Relaxed structures: Pt2Al3

One point defect at a time was put into Pt2Al3: Al vacancy (6-fold site); Pt vacancy; H interstitial. The perfect cell has 30 atoms. Its lattice was held, and the atoms relaxed.

A neutral Al vacancy (6-fold site) in Pt2Al3 (P-3m1), 30-atom cell, relaxed in PBE (VASP):
{"group": "P-31m", "cell": {"a": 7.338, "c": 10.474}, "sites": [["Al", "1b", 0, 0, 0.5], ["Al", "2c", "1/3", "2/3", 0], ["Al", "2d", "1/3", "2/3", 0.5], ["Al", "6k", 0, 0.3324, 0.3225], ["Al", "6k", 0, 0.3349, 0.8268], ["Pt", "6k", 0, 0.328, 0.0844], ["Pt", "6k", 0, 0.3339, 0.5845]]}

A neutral Pt vacancy in Pt2Al3 (P-3m1), 30-atom cell, relaxed in PBE (VASP):
{"group": "P31m", "cell": {"a": 7.338, "c": 10.474}, "sites": [["Al", "1a", 0, 0, 0.1693], ["Al", "1a", 0, 0, 0.6819], ["Al", "2b", "1/3", "2/3", 0.1762], ["Al", "2b", "1/3", "2/3", 0.6751], ["Al", "3c", 0, 0.3239, 0.0058], ["Al", "3c", 0, 0.3339, 0.4996], ["Al", "3c", 0, 0.6591, 0.8249], ["Al", "3c", 0, 0.6692, 0.3221], ["Pt", "1a", 0, 0, 0.4148], ["Pt", "2b", "1/3", "2/3", 0.4165], ["Pt", "2b", "1/3", "2/3", 0.9152], ["Pt", "3c", 0, 0.6674, 0.0797], ["Pt", "3c", 0, 0.6692, 0.5851]]}

A neutral H interstitial in Pt2Al3 (P-3m1), 30-atom cell, relaxed in PBE (VASP):
31
Lattice="0 7.3384 0 -6.3552 3.6692 0 0 0 10.4742" pbc="T T T"
Pt 0 2.45 0.909
Pt -4.25 2.476 0.878
Pt -2.105 6.145 0.878
H 0 1.107 1.833
Al -4.119 4.895 1.866
Al 0 4.948 1.869
Al -2.236 8.564 1.866
Al -4.254 2.497 3.413
Al -2.102 6.166 3.413
Al 0 2.539 3.464
Pt -2.12 1.274 4.367
Pt -4.235 4.944 4.367
Pt 0 4.947 4.383
Al 0 0.05 5.255
Al -2.125 3.712 5.262
Al -4.23 7.381 5.262
Pt -4.241 2.483 6.128
Pt 0 2.486 6.129
Pt -2.115 6.153 6.128
Al -2.117 1.253 7.09
Al -4.238 4.922 7.09
Al 0 4.923 7.106
Al -4.222 2.454 8.631
Al 0 2.46 8.623
Al -2.133 6.123 8.631
Pt -2.109 1.237 9.611
Pt -4.246 4.907 9.611
Pt 0 4.854 9.638
Al 0 7.318 10.324
Al -2.129 3.681 10.464
Al -4.227 7.35 10.464
